Hf2TiC2N (P3m1)

Hf2TiC2N was derived from Hf2ZrC2N (P3m1; itself made from HfC by substitution) by replacing Zr by Ti.

How was it computed?
PBE: plane-wave DFT (VASP), gave the structure
PET-MAD-S 1.6: machine-learned potential, relaxed for itself

Computing times, on virtual CPUs of a shared server
Method | k-points | One run
PBE (VASP) | 12×12×4 | 59 s on 1 CPU
r2SCAN+rVV10 (VASP) | 12×12×4 | 3.7 min on 2 CPUs
PET-MAD-S 1.6 | n/a | under 1 s on 1 CPU
One run is the wall time to compute the 6-atom cell from scratch, at fixed geometry with those k-points, plus any analysis of its bands, orbitals and charges, which differs between methods.

The formation energy's elemental references include diamond-cubic C. The plasma energy is the unscreened one, from the bands' slopes on the Fermi surface, which was sampled on a fine grid of its own, and not on the k-mesh. It is not the plasmon's energy, which is shifted by transitions between bands. Among metals that have been measured, Drude fits to optical data mostly come within 10% of such values for simple and noble metals. They are up to about 40% lower for transition metals and their compounds, and lower still for strongly correlated ones. The mean over directions is a root mean square. Spin-orbit coupling can matter with Hf: in tests on metals with 5d elements, it lowered the plasma energy by 5% typically and 17% at most. The product ρλ of resistivity and mean free path follows from the Fermi surface alone, which was sampled on a fine grid of its own, and not on the k-mesh. It assumes one mean free path λ for all electrons, and gives neither ρ nor λ by itself. The smaller it is, the less resistivity a thin film's or wire's surfaces add. As a guide to real films it is rough: among metals that have been measured, fits to resistivity against thickness match it for some, and are larger for most, at times tenfold. The mean over directions is a harmonic one, and can be far from the value in any one direction: here the values in the basal plane and along c differ by a factor of up to 1.7. Spin-orbit coupling can matter with Hf: in tests on W and Pt, it raised ρλ by 10 to 25%.

Where are the atoms?
The crystal is trigonal (P3m1). Its primitive cell in POSCAR format:
Hf2TiC2N
1.0
3.203 0 0
-1.6015 2.7739 0
0 0 7.8128
C N Ti Hf
2 1 1 2
Direct
0.3333 0.6667 0.819
0.6667 0.3333 0.1716
0 0 0.5065
0.6667 0.3333 0.6713
0 0 0.9942
0.3333 0.6667 0.3375

What is known of its stability?
At 0 K, PET-MAD-S 1.6 finds no imaginary vibration in a supercell of 24 atoms.

What does the calculation predict?
Method | Formation energy (eV/atom) | Volume per atom (Å³) | Drude plasma energy (mean over directions), in eV | Resistivity times mean free path, ρλ (mean over directions), in 10⁻¹⁶ Ω m²
PBE | −1.241 | 11.57 | 4.85 | 14.7
PET-MAD-S 1.6 | −1.416 | 11.49 | n/a | n/a

It has no band gap in PBE, and the states at the Fermi level are mainly Ti d and Hf d.